Relaxed structures: TiCo2Sn

In TiCo2Sn, every Sn atom was replaced by Mn or Bi. Each began in the structure of TiCo2Sn, and the atoms and the lattice relaxed within its symmetry.

TiCo2Sn (Fm-3m), spin-polarized, relaxed in LDA (VASP):
{"group": "Fm-3m", "cell": {"a": 5.94}, "sites": [["Co", "8c", 0.25, 0.25, 0.25], ["Sn", "4a", 0, 0, 0], ["Ti", "4b", 0, 0, 0.5]]}

TiCo2Mn (Fm-3m), spin-polarized, relaxed in LDA (VASP):
{"group": "Fm-3m", "cell": {"a": 5.676}, "sites": [["Co", "8c", 0.25, 0.25, 0.25], ["Mn", "4a", 0, 0, 0], ["Ti", "4b", 0, 0, 0.5]]}

TiCo2Bi (Fm-3m), unstable to distortion according to a learned potential, relaxed in LDA (VASP):
{"group": "Fm-3m", "cell": {"a": 6.053}, "sites": [["Bi", "4a", 0, 0, 0], ["Co", "8c", 0.25, 0.25, 0.25], ["Ti", "4b", 0, 0, 0.5]]}

TiCo2Bi (Fm-3m), unstable to distortion according to a learned potential, relaxed in r2SCAN (GPAW):
{"group": "Fm-3m", "cell": {"a": 6.136}, "sites": [["Bi", "4a", 0, 0, 0], ["Co", "8c", 0.25, 0.25, 0.25], ["Ti", "4b", 0, 0, 0.5]]}

TiCo2Bi (Fm-3m), held on the lattice of TiCo2Sn, spin-polarized, relaxed in LDA (VASP):
{"group": "Fm-3m", "cell": {"a": 5.94}, "sites": [["Bi", "4a", 0, 0, 0], ["Co", "8c", 0.25, 0.25, 0.25], ["Ti", "4b", 0, 0, 0.5]]}
